Relaxed structures: CaZn3O4

The Ca and Zn atoms of CaZn3O4 were arranged in different patterns on the sites that they share. All patterns used one cell of 16 atoms with 8 of these sites, and the atoms and the lattice relaxed.

CaZn3O4 (Fmm2), I-42m order, relaxed in r2SCAN (VASP):
{"group": "Fmm2", "cell": {"a": 6.777, "b": 6.781, "c": 9.09}, "sites": [["Ca", "4a", 0, 0, 0.4999], ["O", "8c", 0, 0.2272, 0.1359], ["O", "8d", 0.227, 0, 0.8639], ["Zn", "4a", 0, 0, 0.0002], ["Zn", "8b", 0.25, 0.25, 0.2501]]}

CaZn3O4 (started in Fmm2), I-42m order, relaxed in PBEsol (VASP) (doubtful: it relaxed to a cell whose proportions differ from the given one's by over 8%):
{"group": "I-42m", "cell": {"a": 4.754, "c": 9.175}, "sites": [["Ca", "2b", 0, 0, 0.5], ["O", "8i", 0.228, 0.228, 0.8647], ["Zn", "2a", 0, 0, 0], ["Zn", "4d", 0, 0.5, 0.25]]}

CaZn3O4 (Fmm2), I-42m order, relaxed in RPBE (SIESTA):
{"group": "Fmm2", "cell": {"a": 6.882, "b": 6.886, "c": 9.454}, "sites": [["Ca", "4a", 0, 0, 0.5001], ["O", "8c", 0, 0.23, 0.1339], ["O", "8d", 0.23, 0, 0.8659], ["Zn", "4a", 0, 0, 0], ["Zn", "8b", 0.25, 0.25, 0.2501]]}

CaZn3O4 (Amm2), relaxed in r2SCAN (VASP):
{"group": "Amm2", "cell": {"a": 3.367, "b": 6.837, "c": 9.134}, "sites": [["Ca", "2a", 0, 0, 0.4907], ["O", "2b", 0.5, 0, 0.134], ["O", "2b", 0.5, 0, 0.6374], ["O", "4d", 0, 0.2253, 0.8666], ["Zn", "2a", 0, 0, 0.0036], ["Zn", "4e", 0.5, 0.2395, 0.7506]]}

CaZn3O4 (Amm2), relaxed in PBEsol (VASP) (doubtful: it relaxed to a cell whose proportions differ from the given one's by over 8%):
{"group": "Amm2", "cell": {"a": 3.348, "b": 6.742, "c": 9.252}, "sites": [["Ca", "2a", 0, 0, 0.5037], ["O", "2b", 0.5, 0, 0.3599], ["O", "2b", 0.5, 0, 0.8709], ["O", "4d", 0, 0.2297, 0.1336], ["Zn", "2a", 0, 0, 0.9995], ["Zn", "4e", 0.5, 0.244, 0.2494]]}

CaZn3O4 (Amm2), relaxed in RPBE (SIESTA):
{"group": "Amm2", "cell": {"a": 3.44, "b": 6.895, "c": 9.538}, "sites": [["Ca", "2a", 0, 0, 0.4985], ["O", "2b", 0.5, 0, 0.1277], ["O", "2b", 0.5, 0, 0.639], ["O", "4d", 0, 0.2329, 0.8671], ["Zn", "2a", 0, 0, 0.9989], ["Zn", "4e", 0.5, 0.2433, 0.7509]]}

CaZn3O4 (Pmm2), relaxed in PBEsol (VASP) (doubtful: it relaxed to a cell whose proportions differ from the given one's by over 8%):
{"group": "Pmm2", "cell": {"a": 3.368, "b": 6.806, "c": 4.52}, "sites": [["Ca", "1d", 0.5, 0.5, 0.5007], ["O", "1a", 0, 0, 0.2652], ["O", "1b", 0, 0.5, 0.1895], ["O", "2h", 0.5, 0.2278, 0.7694], ["Zn", "1c", 0.5, 0, 0.5047], ["Zn", "2g", 0, 0.2352, 0.0006]]}

CaZn3O4 (Pmm2), relaxed in RPBE (SIESTA):
{"group": "Pmm2", "cell": {"a": 3.449, "b": 6.939, "c": 4.683}, "sites": [["Ca", "1d", 0.5, 0.5, 0.4967], ["O", "1a", 0, 0, 0.2663], ["O", "1b", 0, 0.5, 0.1947], ["O", "2h", 0.5, 0.2302, 0.7672], ["Zn", "1c", 0.5, 0, 0.5082], ["Zn", "2g", 0, 0.2352, 0.9998]]}
